Relaxed structures: ZnSiSe3

Films of ZnSiSe3 with (11-20) faces were cut to different thicknesses. Each has the bulk's composition, and bare surfaces. Indices refer to the conventional cell of the ordered crystal (R3c). The in-plane lattice was held at the bulk's, and all atoms relaxed.

ZnSiSe3 (R3c), relaxed in PBE (GPAW):
{"group": "R3c", "cell": {"a": 6.46, "c": 17.374}, "sites": [["Se", "18b", 0.0415, 0.3567, 0.4164], ["Si", "6a", 0, 0, 0.3561], ["Zn", "6a", 0, 0, 0.1447]]}

The (11-20) surface of ZnSiSe3 (R3c), 6.5 Å film, relaxed in PBE (GPAW) (doubtful: the cells may differ in a second way, such as a distortion that only some of them made, so their differences needn't come from the stated change):
20
Lattice="9.4434 0.0025 0 -0.6071 6.8613 0 0 0 18.8085" pbc="T T F"
Se 8 1.322 6.46
Se 5.5 5.074 6.665
Se 2.278 3.448 6.881
Si 7.321 6.275 7.775
Zn 6.027 1.51 7.988
Si 3.662 4.696 8.126
Zn 0.544 1.903 8.185
Se 0.16 6.095 8.203
Se 3.837 0.453 8.442
Se 6.852 3.543 9.007
Se 7.155 0.113 9.801
Se 3.533 3.883 10.367
Se 0.463 2.664 10.606
Zn 0.241 5.333 10.624
Si 3.966 1.266 10.683
Zn 5.724 4.94 10.82
Si 7.625 2.844 11.034
Se 2.582 0.018 11.927
Se 5.803 1.643 12.144
Se 7.697 4.753 12.348

The (11-20) surface of ZnSiSe3 (R3c), 9.7 Å film, relaxed in PBE (GPAW) (doubtful: the cells may differ in a second way, such as a distortion that only some of them made, so their differences needn't come from the stated change):
30
Lattice="9.4434 0.0025 0 -0.6071 6.8613 0 0 0 22.0414" pbc="T T F"
Se 3.374 5.655 5.226
Se 1.425 2.823 6.117
Se 7.95 0.07 6.228
Zn 4.909 6.858 6.652
Zn 8.809 2.222 7.035
Si 2.283 4.733 6.954
Se 6.96 3.716 7.5
Se 4.14 1.481 7.895
Si 7.903 5.762 8.165
Se 0.784 6.018 8.352
Se 3.857 4.924 8.804
Si 5.229 3.02 9.042
Se 7.055 6.767 9.966
Zn 1.971 4.953 10.518
Se 1.073 2.768 10.856
Se 5.795 2.769 11.185
Zn 6.693 4.954 11.523
Se 2.333 6.766 12.076
Si 0.508 3.019 12.999
Se 8.578 4.925 13.237
Se 5.505 6.019 13.69
Si 3.181 5.761 13.876
Se 8.862 1.482 14.146
Se 2.239 3.715 14.542
Zn 4.088 2.221 15.006
Si 7.004 4.735 15.087
Zn 0.188 6.857 15.39
Se 3.228 0.069 15.813
Se 6.147 2.825 15.924
Se 8.096 5.656 16.816

The (11-20) surface of ZnSiSe3 (R3c), 12.9 Å film, relaxed in PBE (GPAW) (doubtful: the cells may differ in a second way, such as a distortion that only some of them made, so their differences needn't come from the stated change):
40
Lattice="9.4434 0.0025 0 -0.6071 6.8613 0 0 0 25.2743" pbc="T T F"
Se 3.766 4.792 3.926
Se 7.951 0.604 4.368
Zn 5.826 5.618 4.521
Se 1.106 2.916 4.824
Si 3.158 3.399 5.604
Se 7.315 4.208 5.986
Se 4.552 1.603 6.291
Si 7.873 6.422 6.275
Zn 0.732 2.413 7.094
Se 0.478 6.773 7.263
Se 2.878 4.124 7.895
Se 6.262 6.787 8.049
Zn 7.004 4.394 8.407
Si 3.988 2.17 8.458
Se 9.119 3.198 9.152
Zn 0.938 0.312 9.695
Si 7.632 1.487 9.653
Se 5.745 2.941 9.927
Se 3.237 0.796 10.103
Se 8.55 0.254 11.29
Se 8.247 3.684 13.984
Se 2.933 4.227 15.171
Se 5.442 6.371 15.347
Zn 0.634 3.743 15.579
Si 7.329 4.918 15.621
Se 8.815 6.629 16.122
Si 3.684 5.6 16.816
Zn 7.308 0.964 16.867
Se 6.566 3.356 17.225
Se 3.181 0.693 17.379
Se 0.782 3.343 18.011
Zn 0.429 5.843 18.18
Si 8.176 2.991 18.999
Se 4.249 5.034 18.983
Se 7.619 0.777 19.288
Si 2.854 6.829 19.67
Se 0.802 6.346 20.45
Zn 6.13 2.187 20.753
Se 7.647 4.035 20.906
Se 4.07 1.362 21.348
